Relaxed structures: Fe5Al2Si

In Fe5Al2Si, one Si atom in 4 was replaced by Ga or In. All runs used one cell of 32 atoms, in which the atoms and the lattice relaxed.

Fe5Al2Si (Fmmm), spin-polarized, relaxed in r2SCAN:
{"group": "Fmmm", "cell": {"a": 5.572, "b": 5.576, "c": 11.225}, "sites": [["Al", "8i", 0, 0, 0.2501], ["Fe", "4a", 0, 0, 0], ["Fe", "16j", 0.25, 0.25, 0.1175], ["Si", "4b", 0, 0, 0.5]]}

Ga substituting for Si in Fe5Al2Si (Fmmm), 1 in 4, spin-polarized, relaxed in PBEsol:
{"group": "C2/m", "cell": {"a": 11.142, "b": 11.146, "c": 6.272, "beta": 116.36}, "sites": [["Al", "4i", 0.1248, 0.5, 0.5006], ["Al", "4i", 0.1252, 0, 0.4994], ["Al", "8j", 0.1245, 0.2504, 0.4981], ["Fe", "4g", 0, 0.2492, 0], ["Fe", "4i", 0.249, 0, 0.9991], ["Fe", "8j", 0.0663, 0.3755, 0.7663], ["Fe", "8j", 0.0678, 0.1276, 0.7615], ["Fe", "8j", 0.1832, 0.3753, 0.2344], ["Fe", "8j", 0.1871, 0.1274, 0.2378], ["Ga", "2a", 0, 0, 0], ["Si", "2b", 0, 0.5, 0], ["Si", "4e", 0.25, 0.25, 0]]}

Ga substituting for Si in Fe5Al2Si (Fmmm), 1 in 4, spin-polarized, relaxed in r2SCAN (doubtful):
{"group": "C2/m", "cell": {"a": 11.171, "b": 11.136, "c": 6.693, "beta": 114.59}, "sites": [["Al", "4i", 0.1223, 0, 0.494], ["Al", "4i", 0.1233, 0.5, 0.4989], ["Al", "8j", 0.1216, 0.2505, 0.494], ["Fe", "4g", 0, 0.2508, 0], ["Fe", "4i", 0.2446, 0.5, 0.974], ["Fe", "8j", 0.0664, 0.3744, 0.7648], ["Fe", "8j", 0.0718, 0.1251, 0.7636], ["Fe", "8j", 0.1867, 0.3787, 0.2381], ["Fe", "8j", 0.1876, 0.1296, 0.2439], ["Ga", "2a", 0, 0, 0], ["Si", "2b", 0, 0.5, 0], ["Si", "4e", 0.25, 0.25, 0]]}

In substituting for Si in Fe5Al2Si (Fmmm), 1 in 4, spin-polarized, relaxed in PBEsol:
{"group": "C2/m", "cell": {"a": 11.236, "b": 11.234, "c": 6.299, "beta": 116.47}, "sites": [["Al", "4i", 0.124, 0.5, 0.5], ["Al", "4i", 0.1264, 0, 0.5021], ["Al", "8j", 0.1236, 0.2508, 0.4945], ["Fe", "4g", 0, 0.2507, 0], ["Fe", "4i", 0.2494, 0.5, 0.0014], ["Fe", "8j", 0.0665, 0.376, 0.7675], ["Fe", "8j", 0.0704, 0.1315, 0.7562], ["Fe", "8j", 0.1826, 0.3755, 0.2341], ["Fe", "8j", 0.1926, 0.1308, 0.2428], ["In", "2a", 0, 0, 0], ["Si", "2b", 0, 0.5, 0], ["Si", "4e", 0.25, 0.25, 0]]}
